Relaxed structures: In4TeSe2S

In In4TeSe2S, every In atom was replaced by Al or Ga. Each began in the structure of In4TeSe2S, and the atoms and the lattice relaxed within its symmetry.

In4TeSe2S (P3m1), relaxed in PBE+D3(BJ) (VASP):
{"group": "P3m1", "cell": {"a": 4.071, "c": 16.762}, "sites": [["In", "1a", 0, 0, 0.1568], ["In", "1a", 0, 0, 0.3229], ["In", "1c", "2/3", "1/3", 0.6756], ["In", "1c", "2/3", "1/3", 0.8429], ["S", "1a", 0, 0, 0.9063], ["Se", "1a", 0, 0, 0.5997], ["Se", "1c", "2/3", "1/3", 0.0814], ["Te", "1c", "2/3", "1/3", 0.4144]]}

Al4TeSe2S (P3m1), relaxed in PBE+D3(BJ) (VASP):
{"group": "P3m1", "cell": {"a": 3.77, "c": 16.334}, "sites": [["Al", "1a", 0, 0, 0.1614], ["Al", "1a", 0, 0, 0.3177], ["Al", "1c", "2/3", "1/3", 0.6808], ["Al", "1c", "2/3", "1/3", 0.8377], ["S", "1a", 0, 0, 0.8962], ["Se", "1a", 0, 0, 0.61], ["Se", "1c", "2/3", "1/3", 0.0907], ["Te", "1c", "2/3", "1/3", 0.4054]]}

Ga4TeSe2S (P3m1), relaxed in PBE+D3(BJ) (VASP) (doubtful):
{"group": "P3m1", "cell": {"a": 3.809, "c": 15.951}, "sites": [["Ga", "1a", 0, 0, 0.1641], ["Ga", "1a", 0, 0, 0.3168], ["Ga", "1c", "2/3", "1/3", 0.6818], ["Ga", "1c", "2/3", "1/3", 0.8355], ["S", "1a", 0, 0, 0.8969], ["Se", "1a", 0, 0, 0.6088], ["Se", "1c", "2/3", "1/3", 0.0913], ["Te", "1c", "2/3", "1/3", 0.4049]]}
